Relaxed structures: Al4SnSiTe2

Biaxial strain was applied to Al4SnSiTe2 in the (001) plane. Positive strain is tensile. The atoms and the rest of the lattice relaxed, so that the only stress is the imposed one.

Al4SnSiTe2 (I-4), -1% biaxial strain in the (001) plane, relaxed in HSE06 (VASP):
{"group": "I-4", "cell": {"a": 6.017, "c": 12.334}, "sites": [["Al", "8g", 0.2188, 0.7644, 0.12], ["Si", "2a", 0, 0, 0], ["Sn", "2c", 0, 0.5, 0.25], ["Te", "2b", 0, 0, 0.5], ["Te", "2d", 0, 0.5, 0.75]]}

Al4SnSiTe2 (I-4), -1% biaxial strain in the (001) plane, relaxed in PBEsol (GPAW):
{"group": "I-4", "cell": {"a": 6.004, "c": 12.315}, "sites": [["Al", "8g", 0.2193, 0.7641, 0.1201], ["Si", "2a", 0, 0, 0], ["Sn", "2c", 0, 0.5, 0.25], ["Te", "2b", 0, 0, 0.5], ["Te", "2d", 0, 0.5, 0.75]]}

Al4SnSiTe2 (I-4), -1% biaxial strain in the (001) plane, relaxed in r2SCAN (VASP):
{"group": "I-4", "cell": {"a": 6.023, "c": 12.338}, "sites": [["Al", "8g", 0.2182, 0.7643, 0.12], ["Si", "2a", 0, 0, 0], ["Sn", "2c", 0, 0.5, 0.25], ["Te", "2b", 0, 0, 0.5], ["Te", "2d", 0, 0.5, 0.75]]}

Al4SnSiTe2 (I-4), +1% biaxial strain in the (001) plane, relaxed in HSE06 (VASP):
{"group": "I-4", "cell": {"a": 6.139, "c": 12.11}, "sites": [["Al", "8g", 0.2187, 0.7644, 0.12], ["Si", "2a", 0, 0, 0], ["Sn", "2c", 0, 0.5, 0.25], ["Te", "2b", 0, 0, 0.5], ["Te", "2d", 0, 0.5, 0.75]]}

Al4SnSiTe2 (I-4), +1% biaxial strain in the (001) plane, relaxed in PBEsol (GPAW):
{"group": "I-4", "cell": {"a": 6.126, "c": 12.071}, "sites": [["Al", "8g", 0.2195, 0.764, 0.12], ["Si", "2a", 0, 0, 0], ["Sn", "2c", 0, 0.5, 0.25], ["Te", "2b", 0, 0, 0.5], ["Te", "2d", 0, 0.5, 0.75]]}

Al4SnSiTe2 (I-4), +1% biaxial strain in the (001) plane, relaxed in r2SCAN (VASP):
{"group": "I-4", "cell": {"a": 6.144, "c": 12.112}, "sites": [["Al", "8g", 0.2181, 0.7643, 0.12], ["Si", "2a", 0, 0, 0], ["Sn", "2c", 0, 0.5, 0.25], ["Te", "2b", 0, 0, 0.5], ["Te", "2d", 0, 0.5, 0.75]]}

Al4SnSiTe2 (I-4), +2% biaxial strain in the (001) plane, relaxed in HSE06 (VASP):
{"group": "I-4", "cell": {"a": 6.2, "c": 11.996}, "sites": [["Al", "8g", 0.2187, 0.7644, 0.12], ["Si", "2a", 0, 0, 0], ["Sn", "2c", 0, 0.5, 0.25], ["Te", "2b", 0, 0, 0.5], ["Te", "2d", 0, 0.5, 0.75]]}

Al4SnSiTe2 (I-4), +2% biaxial strain in the (001) plane, relaxed in PBEsol (GPAW):
{"group": "I-4", "cell": {"a": 6.186, "c": 11.944}, "sites": [["Al", "8g", 0.2195, 0.764, 0.12], ["Si", "2a", 0, 0, 0], ["Sn", "2c", 0, 0.5, 0.25], ["Te", "2b", 0, 0, 0.5], ["Te", "2d", 0, 0.5, 0.75]]}

Al4SnSiTe2 (I-4), +2% biaxial strain in the (001) plane, relaxed in r2SCAN (VASP):
{"group": "I-4", "cell": {"a": 6.205, "c": 11.997}, "sites": [["Al", "8g", 0.2181, 0.7644, 0.12], ["Si", "2a", 0, 0, 0], ["Sn", "2c", 0, 0.5, 0.25], ["Te", "2b", 0, 0, 0.5], ["Te", "2d", 0, 0.5, 0.75]]}

Al4SnSiTe2 (I-4), +2% biaxial strain in the (001) plane, other dimensions held, relaxed in HSE06 (VASP):
{"group": "I-4", "cell": {"a": 6.2, "c": 12.223}, "sites": [["Al", "8g", 0.218, 0.7644, 0.12], ["Si", "2a", 0, 0, 0], ["Sn", "2c", 0, 0.5, 0.25], ["Te", "2b", 0, 0, 0.5], ["Te", "2d", 0, 0.5, 0.75]]}

Al4SnSiTe2 (I-4), +2% biaxial strain in the (001) plane, other dimensions held, relaxed in PBEsol (GPAW):
{"group": "I-4", "cell": {"a": 6.186, "c": 12.194}, "sites": [["Al", "8g", 0.2187, 0.764, 0.1201], ["Si", "2a", 0, 0, 0], ["Sn", "2c", 0, 0.5, 0.25], ["Te", "2b", 0, 0, 0.5], ["Te", "2d", 0, 0.5, 0.75]]}

Al4SnSiTe2 (I-4), +2% biaxial strain in the (001) plane, other dimensions held, relaxed in r2SCAN (VASP):
{"group": "I-4", "cell": {"a": 6.205, "c": 12.226}, "sites": [["Al", "8g", 0.2173, 0.7644, 0.12], ["Si", "2a", 0, 0, 0], ["Sn", "2c", 0, 0.5, 0.25], ["Te", "2b", 0, 0, 0.5], ["Te", "2d", 0, 0.5, 0.75]]}
